Relaxed structures: FeBN2

In FeBN2 at 8 GPa, every Fe atom was replaced by Al, Mn or Co. Each began in the structure of FeBN2, and the atoms and the lattice relaxed at 8 GPa within its symmetry.

FeBN2 (P-3m1), at 8 GPa, relaxed in rev-vdW-DF2 (VASP):
{"group": "P-3m1", "cell": {"a": 2.569, "c": 12.072}, "sites": [["B", "2c", 0, 0, 0.3797], ["Fe", "2c", 0, 0, 0.0946], ["N", "2d", "1/3", "2/3", 0.1706], ["N", "2d", "1/3", "2/3", 0.6197]]}

AlBN2 (P-3m1), at 8 GPa, relaxed in rev-vdW-DF2 (VASP):
{"group": "P-3m1", "cell": {"a": 2.849, "c": 11.913}, "sites": [["Al", "2c", 0, 0, 0.1325], ["B", "2c", 0, 0, 0.3811], ["N", "2d", "1/3", "2/3", 0.1307], ["N", "2d", "1/3", "2/3", 0.619]]}

MnBN2 (P-3m1), at 8 GPa, spin-polarized, relaxed in rev-vdW-DF2 (VASP):
{"group": "P-3m1", "cell": {"a": 2.582, "c": 12.093}, "sites": [["B", "2c", 0, 0, 0.3797], ["Mn", "2c", 0, 0, 0.0934], ["N", "2d", "1/3", "2/3", 0.1696], ["N", "2d", "1/3", "2/3", 0.6197]]}

CoBN2 (P-3m1), at 8 GPa, relaxed in rev-vdW-DF2 (VASP):
{"group": "P-3m1", "cell": {"a": 2.569, "c": 12.046}, "sites": [["B", "2c", 0, 0, 0.3791], ["Co", "2c", 0, 0, 0.0974], ["N", "2d", "1/3", "2/3", 0.1722], ["N", "2d", "1/3", "2/3", 0.6202]]}
